Relaxed structures: YNiGa

One point defect at a time was put into YNiGa: Ga vacancy; Y vacancy; Ni-on-Y antisite. The perfect cell has 24 atoms. Its lattice was held, and the atoms relaxed.

YNiGa (Pnma), relaxed in r2SCAN:
{"group": "Pnma", "cell": {"a": 6.913, "b": 4.294, "c": 7.205}, "sites": [["Ga", "4c", 0.183, 0.25, 0.5827], ["Ni", "4c", 0.2015, 0.75, 0.4116], ["Y", "4c", 0.0164, 0.25, 0.1995]]}

YNiGa (Pnma), relaxed in PBEsol:
{"group": "Pnma", "cell": {"a": 6.807, "b": 4.247, "c": 7.192}, "sites": [["Ga", "4c", 0.1764, 0.25, 0.5798], ["Ni", "4c", 0.206, 0.75, 0.4072], ["Y", "4c", 0.0186, 0.25, 0.1956]]}

A neutral Ga vacancy in YNiGa (Pnma), 24-atom cell, relaxed in r2SCAN:
23
Lattice="-6.9126 4.2939 0 6.9126 4.2939 0 0 -4.2939 -7.2052" pbc="T T T"
Ni -5.023 1.073 -6.603
Ni 2.08 1.073 -6.592
Ga 4.715 1.073 -6.504
Y -0.066 -1.036 -5.745
Y -0.066 3.183 -5.745
Y -3.512 3.054 -5.14
Y 3.401 3.387 -5.14
Ga -5.666 1.073 -4.183
Ga 1.42 1.073 -4.223
Ni 5.578 1.073 -4.227
Ni -1.228 1.073 -4.054
Ni -5.534 3.225 -3.006
Ni 1.379 3.216 -3.006
Ga 5.632 3.177 -3.002
Ga -1.281 3.264 -3.002
Y -3.393 1.073 -2.14
Y 3.561 1.073 -2.097
Y 0.116 1.073 -1.449
Y 0.064 5.367 -1.398
Ni -2.114 3.117 -0.663
Ni 4.798 3.324 -0.663
Ga -4.766 3.216 -0.624
Ga 2.147 3.225 -0.624

A neutral Ga vacancy in YNiGa (Pnma), 24-atom cell, relaxed in PBEsol:
23
Lattice="-6.8072 4.2471 0 6.8072 4.2471 0 0 -4.2471 -7.1923" pbc="T T T"
Ni -4.951 1.062 -6.573
Ni 2.016 1.062 -6.561
Ga 4.604 1.062 -6.522
Y -0.079 -1.03 -5.754
Y -0.079 3.153 -5.754
Y -3.463 3.017 -5.111
Y 3.345 3.353 -5.111
Ni 5.442 1.062 -4.25
Ga -5.614 1.062 -4.16
Ga 1.378 1.062 -4.205
Ni -1.237 1.062 -4.081
Ga 5.576 3.14 -3.009
Ni -5.422 3.188 -2.978
Ga -1.232 3.231 -3.009
Ni 1.385 3.183 -2.978
Y -3.329 1.062 -2.155
Y 3.514 1.062 -2.108
Y 0.117 1.062 -1.437
Y 0.06 5.309 -1.376
Ni -2.051 3.11 -0.671
Ni 4.756 3.261 -0.671
Ga -4.667 3.177 -0.609
Ga 2.14 3.194 -0.609

A neutral Y vacancy in YNiGa (Pnma), 24-atom cell, relaxed in r2SCAN:
23
Lattice="-6.9126 4.2939 0 6.9126 4.2939 0 0 -4.2939 -7.2052" pbc="T T T"
Ga 4.485 1.073 -6.784
Ga -2.24 1.073 -6.637
Ni -4.828 1.073 -6.498
Ni 2.048 1.073 -6.407
Y -0.142 -1.094 -5.843
Y -0.142 3.241 -5.843
Y -3.608 3.102 -4.876
Y 3.304 3.339 -4.876
Ni 5.384 1.073 -4.375
Ni -1.28 1.073 -4.31
Ga 1.217 1.073 -4.167
Ga 1.118 5.367 -4.145
Ga 5.729 3.175 -3.053
Ga -1.184 3.265 -3.053
Ni 1.334 3.179 -2.876
Ni -5.579 3.262 -2.876
Y 3.575 1.073 -2.199
Y 0.065 1.073 -1.43
Y 0.264 5.367 -1.367
Ni -2.02 3.25 -0.74
Ni 4.893 3.191 -0.74
Ga -4.533 3.131 -0.584
Ga 2.379 3.31 -0.584

A neutral Y vacancy in YNiGa (Pnma), 24-atom cell, relaxed in PBEsol:
23
Lattice="-6.8072 4.2471 0 6.8072 4.2471 0 0 -4.2471 -7.1923" pbc="T T T"
Ga 4.395 1.062 -6.799
Ga -2.242 1.062 -6.645
Ni -4.796 1.062 -6.467
Ni 1.984 1.062 -6.369
Y -0.153 -1.081 -5.848
Y -0.153 3.205 -5.848
Y -3.566 3.072 -4.857
Y 3.241 3.299 -4.857
Ni 5.274 1.062 -4.393
Ni -1.315 1.062 -4.334
Ga 1.162 1.062 -4.136
Ga 1.069 5.309 -4.117
Ga -1.138 -1.095 -3.067
Ga -1.138 3.219 -3.067
Ni 1.353 3.148 -2.843
Ni -5.454 3.223 -2.843
Y 3.54 1.062 -2.215
Y 0.085 1.062 -1.406
Y 0.267 5.309 -1.345
Ni -1.943 3.218 -0.763
Ni 4.864 3.153 -0.763
Ga -4.433 3.098 -0.566
Ga 2.374 3.273 -0.566

A neutral Ni-on-Y antisite in YNiGa (Pnma), 24-atom cell, relaxed in r2SCAN:
24
Lattice="-6.9126 4.2939 0 6.9126 4.2939 0 0 -4.2939 -7.2052" pbc="T T T"
Ga 4.551 1.073 -6.775
Ni -4.773 1.073 -6.568
Ga -2.171 1.073 -6.645
Ni 2.048 1.073 -6.503
Y -0.096 -1.12 -5.812
Y -0.096 3.267 -5.812
Y -3.54 3.121 -4.929
Y 3.372 3.319 -4.929
Ni -1.34 1.073 -4.264
Ni 5.431 1.073 -4.323
Ga 1.257 1.073 -4.207
Ga -5.579 1.073 -4.121
Ga -1.207 3.231 -3.044
Ga 5.706 3.21 -3.044
Ni -5.507 3.225 -2.926
Ni 1.405 3.216 -2.926
Y 3.577 1.073 -2.194
Ni 3.121 5.367 -1.808
Y 0.062 1.073 -1.475
Y 0.202 5.367 -1.424
Ni -2.083 3.217 -0.75
Ni 4.83 3.224 -0.75
Ga -4.585 3.133 -0.617
Ga 2.328 3.308 -0.617

A neutral Ni-on-Y antisite in YNiGa (Pnma), 24-atom cell, relaxed in PBEsol:
24
Lattice="-6.8072 4.2471 0 6.8072 4.2471 0 0 -4.2471 -7.1923" pbc="T T T"
Ga 4.463 1.062 -6.756
Ga -2.165 1.062 -6.649
Ni -4.736 1.062 -6.543
Ni 1.996 1.062 -6.462
Y -0.109 -1.1 -5.827
Y -0.109 3.224 -5.827
Y -3.502 3.076 -4.898
Y 3.306 3.295 -4.898
Ni -1.361 1.062 -4.273
Ni 5.338 1.062 -4.347
Ga 1.2 1.062 -4.177
Ga -5.56 1.062 -4.116
Ga -1.158 -1.073 -3.057
Ga -1.158 3.196 -3.057
Ni -5.398 3.188 -2.894
Ni 1.409 3.183 -2.894
Y 3.536 1.062 -2.208
Ni 3.144 5.309 -1.825
Y 0.058 1.062 -1.453
Y 0.215 5.309 -1.404
Ni -2.02 3.18 -0.774
Ni 4.788 3.19 -0.774
Ga -4.492 3.101 -0.597
Ga 2.315 3.27 -0.597
